Relaxed structures: ZrTiSi2Ge2

In ZrTiSi2Ge2, one Zr atom in 4 (next to 6 Ge and 4 Si) was replaced by Sc, Hf or W. All runs used one cell of 24 atoms, in which the atoms and the lattice relaxed.

ZrTiSi2Ge2 (P2), relaxed in PBEsol (VASP):
{"group": "P2", "cell": {"a": 6.156, "b": 5.016, "c": 6.166, "beta": 91.8}, "sites": [["Ge", "2e", 0.161, 0.9947, 0.1666], ["Ge", "2e", 0.3373, 0.2529, 0.8319], ["Si", "2e", 0.1626, 0.7465, 0.6566], ["Si", "2e", 0.3418, 0.5059, 0.3475], ["Ti", "1a", 0, 0.5026, 0], ["Ti", "1d", 0.5, 0.9973, 0.5], ["Zr", "1b", 0, 0.2525, 0.5], ["Zr", "1c", 0.5, 0.7475, 0]]}

Sc substituting for Zr (next to 6 Ge and 4 Si) in ZrTiSi2Ge2 (P2), 1 in 4, relaxed in PBEsol (VASP):
24
Lattice="-0.2059 6.1555 -5.0056 -0.2059 6.1555 5.0056 6.1689 0.0161 -5.0056" pbc="T T T"
Ti 5.962 6.166 -7.506
Si 3.794 7.149 -6.273
Ti 2.988 3.087 -5.011
Ge 4.972 5.18 -5.029
Ge 0.785 7.147 -5.029
Ge 5.057 2.086 -3.733
Ge 0.905 4.086 -3.743
Zr 2.879 6.164 -3.738
Ge 4.852 8.241 -3.743
Si 2.078 2.112 -2.474
Si 3.893 4.071 -2.457
Si 1.864 8.256 -2.457
Si 3.679 10.215 -2.474
Zr -0.103 3.078 -1.263
Si 1.939 5.157 -1.267
Si 3.818 7.17 -1.267
Sc -0.309 9.233 -1.263
Si 1.758 11.333 -1.268
Ti 2.975 3.084 -0.006
Ge 4.961 5.16 -0.049
Ge 0.796 7.167 -0.049
Ge 0.906 4.086 1.273
Zr 2.879 6.164 1.259
Ti -0.204 6.161 2.505

Hf substituting for Zr (next to 6 Ge and 4 Si) in ZrTiSi2Ge2 (P2), 1 in 4, relaxed in PBEsol (VASP):
24
Lattice="-0.2049 6.146 -5.0093 -0.2049 6.146 5.0093 6.1586 0.0167 -5.0093" pbc="T T T"
Si 3.813 7.163 -6.279
Ge 4.961 5.173 -5.038
Ge 0.788 7.136 -5.038
Ge 5.056 2.088 -3.74
Ge 0.898 4.074 -3.745
Zr 2.874 6.154 -3.744
Ge 4.851 8.234 -3.745
Si 2.073 2.108 -2.474
Si 3.891 4.055 -2.473
Ti -0.204 6.15 -2.491
Ti 5.953 6.159 -2.491
Si 1.858 8.254 -2.473
Si 3.676 10.2 -2.474
Zr -0.102 3.073 -1.265
Si 1.944 5.153 -1.269
Si 3.805 7.156 -1.269
Hf -0.307 9.219 -1.266
Si 1.731 11.291 -1.27
Ti 2.979 3.081 -0.014
Ge 4.963 5.163 -0.027
Ge 0.786 7.146 -0.027
Ti 2.77 9.227 -0.014
Ge 0.897 4.074 1.27
Zr 2.874 6.154 1.264

W substituting for Zr (next to 6 Ge and 4 Si) in ZrTiSi2Ge2 (P2), 1 in 4, relaxed in PBEsol (VASP):
24
Lattice="-0.2074 6.1089 -4.97 -0.2074 6.1089 4.97 6.1017 0.0121 -4.97" pbc="T T T"
Ti 5.892 6.096 -7.44
Si 3.836 7.183 -6.229
Ti 2.97 3.064 -4.981
Ge 4.913 5.15 -5.008
Ge 4.741 11.205 -5.002
Ge 5.044 2.056 -3.698
Ge 0.897 4.028 -3.73
Zr 2.843 6.115 -3.704
Ge 4.789 8.202 -3.73
Si 2.06 2.095 -2.45
Si 3.898 3.994 -2.443
Si 1.789 8.236 -2.443
Si 3.626 10.135 -2.45
Zr -0.104 3.054 -1.254
Si 1.936 5.125 -1.259
Si 3.751 7.105 -1.259
W -0.311 9.163 -1.272
Si 1.643 11.156 -1.259
Ge 0.981 0.971 -0.038
Ti 2.924 3.057 -0.011
Ge 0.738 7.134 -0.032
Zr 2.843 6.115 1.249
Ge 0.851 4.065 1.272
Ti -0.205 6.134 2.5
